BaSrZr2As4O16 (C2/m)

BaSrZr2As4O16 was modelled from BaZrAs2O8 (C2/m) by replacing 50% of the Ba by Sr in an ordered pattern.

Method
The geometry is from HSE06 (VASP, 520 eV cutoff) under symmetry constraints. Values from r2SCAN (VASP) and the machine-learned potential MACE-MPA-0 follow a separate relaxation.

Computing times, on virtual CPUs of a shared Intel Xeon server
Method | k-points | One run
HSE06 (VASP) | 3×2×3 | 33 min on 16 CPUs
r2SCAN (VASP) | 4×3×4 | 4.3 min on 8 CPUs
TASK (VASP) | 4×3×4 | 5.3 min on 4 CPUs
r2SCAN50 (VASP) | 2×2×2 | 9.5 min on 16 CPUs
MACE-MPA-0 | n/a | under 1 s on 1 CPU
One run is the wall time to compute the 24-atom cell from scratch, at fixed geometry with those k-points, plus any analysis of its bands, orbitals and charges, which differs between methods. Semilocal runs correct the energies, forces and stresses of HSE06 (VASP) for a coarse k-mesh, and a single run's time leaves them out.

A machine-learned potential finds that this structure, once disturbed, distorts and gains at least 6 meV per atom. The HSE06 k-mesh is coarse, which can put its gap about 0.05 eV off.

Structure
The crystal is monoclinic, C2/m (No. 12), with a = 17.628 Å, b = 5.601 Å, c = 8.669 Å, β = 117.6°. Its sites are O 4i (0.2850, 0, 0.055), 4i (0.2222, 0, 0.449), 4i (0.4632, 0, 0.161), 4i (0.0434, 0, 0.333), 8j (0.3459, 0.255, 0.374), 8j (0.1489, 0.249, 0.123); As 4i (0.6354, 0, 0.001), 4i (0.1410, 0, 1/2); Zr 4i (0.2493, 0, 0.246); Sr 2a (0, 0, 0); Ba 2d (0, 1/2, 1/2).

Properties
Property | HSE06 | r2SCAN | MACE-MPA-0
Band gap (eV) | 5.59 | 4.27 | n/a
Formation energy (eV/atom) | −2.316 | −2.414 | −2.325
Volume per atom (Å³) | 15.81 | 15.54 | 16.41
Bulk modulus (GPa) | n/a | n/a | 49

In HSE06 the gap is direct in this ordered cell. r2SCAN50 typically makes a semiconductor's gap 2.2 eV too wide. The hybrid r2SCAN50 in the program VASP disagrees on the band gap, giving 9.26 eV.

Stability
At 0 K, MACE-MPA-0 finds it unstable, with imaginary vibration at the zone centre (down to 63i cm⁻¹).